Relaxed structures: Fe9Co7

In Fe9Co7, one Fe atom in 18 (next to 8 Fe) was replaced by Mn, Zn or Pt. All runs used one cell of 32 atoms, in which the atoms and the lattice relaxed.

Mn substituting for Fe (next to 8 Fe) in Fe9Co7 (Pm-3m), 1 in 18, spin-polarized, relaxed in PBEsol (VASP):
{"group": "Fm-3m", "cell": {"a": 11.207}, "sites": [["Co", "8c", 0.25, 0.25, 0.25], ["Co", "24d", 0, 0.25, 0.25], ["Co", "24e", 0, 0, 0.2498], ["Fe", "4b", 0, 0, 0.5], ["Fe", "32f", 0.125, 0.125, 0.375], ["Fe", "32f", 0.1253, 0.1253, 0.1253], ["Mn", "4a", 0, 0, 0]]}

Zn substituting for Fe (next to 8 Fe) in Fe9Co7 (Pm-3m), 1 in 18, spin-polarized, relaxed in PBEsol (VASP):
{"group": "Fm-3m", "cell": {"a": 11.217}, "sites": [["Co", "8c", 0.25, 0.25, 0.25], ["Co", "24d", 0, 0.25, 0.25], ["Co", "24e", 0, 0, 0.2492], ["Fe", "4b", 0, 0, 0.5], ["Fe", "32f", 0.1246, 0.1246, 0.3754], ["Fe", "32f", 0.1271, 0.1271, 0.1271], ["Zn", "4a", 0, 0, 0]]}

Pt substituting for Fe (next to 8 Fe) in Fe9Co7 (Pm-3m), 1 in 18, spin-polarized, relaxed in PBEsol (VASP):
{"group": "Fm-3m", "cell": {"a": 11.26}, "sites": [["Co", "8c", 0.25, 0.25, 0.25], ["Co", "24d", 0, 0.25, 0.25], ["Co", "24e", 0, 0, 0.2481], ["Fe", "4b", 0, 0, 0.5], ["Fe", "32f", 0.124, 0.124, 0.376], ["Fe", "32f", 0.1293, 0.1293, 0.1293], ["Pt", "4a", 0, 0, 0]]}
